Relaxed structures: TaGe2

Films of TaGe2 with (0001) faces were cut to different thicknesses. Each has the bulk's composition, and bare surfaces. The in-plane lattice was held at the bulk's, and all atoms relaxed.

The (0001) surface of TaGe2 (P6222), 17.9 Å film, relaxed in PBEsol:
24
Lattice="4.9417 0 0 -2.4709 4.2796 0 0 0 28.7031" pbc="T T F"
Ge 0.074 1.53 6.284
Ge 2.392 2.762 6.283
Ta 2.468 0.009 6.622
Ge 3.784 0.727 8.678
Ge -1.31 3.552 8.677
Ta 1.238 2.138 8.772
Ge 1.23 0.678 10.958
Ta 3.705 2.14 10.988
Ge 1.239 3.601 10.958
Ta 2.47 0 13.231
Ge 0.006 1.399 13.22
Ge 2.464 2.881 13.22
Ge 3.727 0.693 15.483
Ta 1.235 2.139 15.472
Ge -1.257 3.585 15.483
Ge 1.202 0.727 17.745
Ta 3.705 2.139 17.715
Ge 1.267 3.552 17.745
Ta 2.471 0.003 19.931
Ge -0.049 1.369 20.026
Ge 2.521 2.913 20.025
Ta 1.242 2.133 22.081
Ge 3.587 0.69 22.42
Ge -1.109 3.579 22.419
